Crystal record: PtCu2In (I-4m2)

PtCu2In was derived from PtAu2In (Imm2) by replacing Au by Cu.

The geometry is from r2SCAN (our DFT code, 500 eV cutoff) under symmetry constraints. Values from the hybrid HSE06 (our DFT code) follow a separate relaxation.

Computing times, on virtual CPUs of a shared AMD EPYC server
Method | k-points | One run
r2SCAN (our DFT code) | 12×12×12 | 81 s on 1 CPU
mBEEF (VASP) | 12×12×12 | not given
r2SCAN+SOC (our DFT code) | 12×12×12 | 2.1 min on 1 CPU
HSE06 (our DFT code) | 10×10×10 | 56 s on 6 CPUs
HSEsol+SOC (our DFT code) | 10×10×10 | 2.4 min on 16 CPUs
One run is the wall time to compute the 4-atom cell from scratch, at fixed geometry with those k-points, plus any analysis of its bands, orbitals and charges, which differs between methods.

The plasma energy is the unscreened one, from the bands' slopes on the Fermi surface, which was sampled on a fine grid of its own, and not on the k-mesh. It is not the plasmon's energy, which is shifted by transitions between bands. Among metals that have been measured, Drude fits to optical data mostly come within 10% of such values for simple and noble metals. They are up to about 40% lower for transition metals and their compounds, and lower still for strongly correlated ones. The mean over directions is a root mean square. Spin-orbit coupling can matter with Pt: in tests on metals with 5d elements, it lowered the plasma energy by 5% typically and 17% at most. The resistivity is only the part that phonons cause in a perfect, ordered crystal, by the Boltzmann equation with harmonic phonons and no thermal expansion. In tests, half of 74 compounds measured 1.1 to 2 times r2SCAN's value, or 1.2 to 2.1 times PBEsol's, in part from their defects. A quarter measured more, carbides often several times as much, and a few about a third less than was computed. Spin-orbit coupling is left out, and can matter with Pt: in tests with Ta, W, Re, Ir and Pt, leaving it out put the resistivity 4 to 36% low. The mean over directions is the inverse of the mean conductivity, and is near a polycrystal's value. HSE06 tends to make a metal's bands too wide and its moments too large, so a GGA is often nearer to measurement.

The crystal is tetragonal (I-4m2). Its primitive cell in extended XYZ format, in Å:
4
Lattice="-1.925 1.925 3.9504 1.925 -1.925 3.9504 1.925 1.925 -3.9504" pbc="T T T"
In 1.925 0 1.948
Pt 0 0 3.923
Cu 0 0 7.874
Cu 0 1.925 1.948

At 0 K, r2SCAN finds no imaginary vibration in a supercell of 500 atoms.

Formation energy (eV/atom): r2SCAN gives −0.251, HSE06 gives −0.330
Volume per atom (Å³): r2SCAN gives 14.64, HSE06 gives 14.88
Resistivity from phonons at 300 K (mean over directions), in μΩ cm: r2SCAN gives 7.08
Drude plasma energy (mean over directions), in eV: r2SCAN gives 7.05

It has no band gap in r2SCAN. It has none in HSE06 or HSEsol+SOC either.